Relaxed structures: Pb6S3Se2Te

A uniaxial stress strained Pb6S3Se2Te along [100]. Positive strain is tensile. Indices refer to the conventional cell of the ordered crystal (P2/m). On the tetragonal axes of the simpler crystal in which Se and Te aren't told apart, [100] is of the type <101>. The atoms and the rest of the lattice relaxed, so that the only stress is the imposed one.

Pb6S3Se2Te (P2/m), -1% uniaxial strain along [100], relaxed in PBEsol (Quantum ESPRESSO):
{"group": "P2/m", "cell": {"a": 7.352, "b": 4.299, "c": 10.551, "beta": 90.36}, "sites": [["Pb", "1f", 0, 0.5, 0.5], ["Pb", "1g", 0.5, 0, 0.5], ["Pb", "2m", 0.1734, 0, 0.1773], ["Pb", "2n", 0.3427, 0.5, 0.8299], ["S", "1d", 0.5, 0, 0], ["S", "2m", 0.1669, 0, 0.6667], ["Se", "2n", 0.3333, 0.5, 0.3404], ["Te", "1b", 0, 0.5, 0]]}

Pb6S3Se2Te (P2/m), -2% uniaxial strain along [100], relaxed in PBEsol (Quantum ESPRESSO):
{"group": "P2/m", "cell": {"a": 7.277, "b": 4.309, "c": 10.596, "beta": 90.7}, "sites": [["Pb", "1f", 0, 0.5, 0.5], ["Pb", "1g", 0.5, 0, 0.5], ["Pb", "2m", 0.1731, 0, 0.1774], ["Pb", "2n", 0.3431, 0.5, 0.8301], ["S", "1d", 0.5, 0, 0], ["S", "2m", 0.167, 0, 0.6668], ["Se", "2n", 0.3333, 0.5, 0.3404], ["Te", "1b", 0, 0.5, 0]]}

Pb6S3Se2Te (P2/m), -3% uniaxial strain along [100], relaxed in PBEsol (Quantum ESPRESSO):
{"group": "P2/m", "cell": {"a": 7.203, "b": 4.321, "c": 10.64, "beta": 91.07}, "sites": [["Pb", "1f", 0, 0.5, 0.5], ["Pb", "1g", 0.5, 0, 0.5], ["Pb", "2m", 0.1728, 0, 0.1776], ["Pb", "2n", 0.3436, 0.5, 0.8303], ["S", "1d", 0.5, 0, 0], ["S", "2m", 0.1671, 0, 0.6669], ["Se", "2n", 0.3333, 0.5, 0.3405], ["Te", "1b", 0, 0.5, 0]]}

Pb6S3Se2Te (P2/m), -3% uniaxial strain along [100], other dimensions held, relaxed in PBEsol (Quantum ESPRESSO):
{"group": "P2/m", "cell": {"a": 7.203, "b": 4.289, "c": 10.505, "beta": 90.03}, "sites": [["Pb", "1f", 0, 0.5, 0.5], ["Pb", "1g", 0.5, 0, 0.5], ["Pb", "2m", 0.1738, 0, 0.177], ["Pb", "2n", 0.3433, 0.5, 0.8297], ["S", "1d", 0.5, 0, 0], ["S", "2m", 0.167, 0, 0.667], ["Se", "2n", 0.3333, 0.5, 0.3406], ["Te", "1b", 0, 0.5, 0]]}
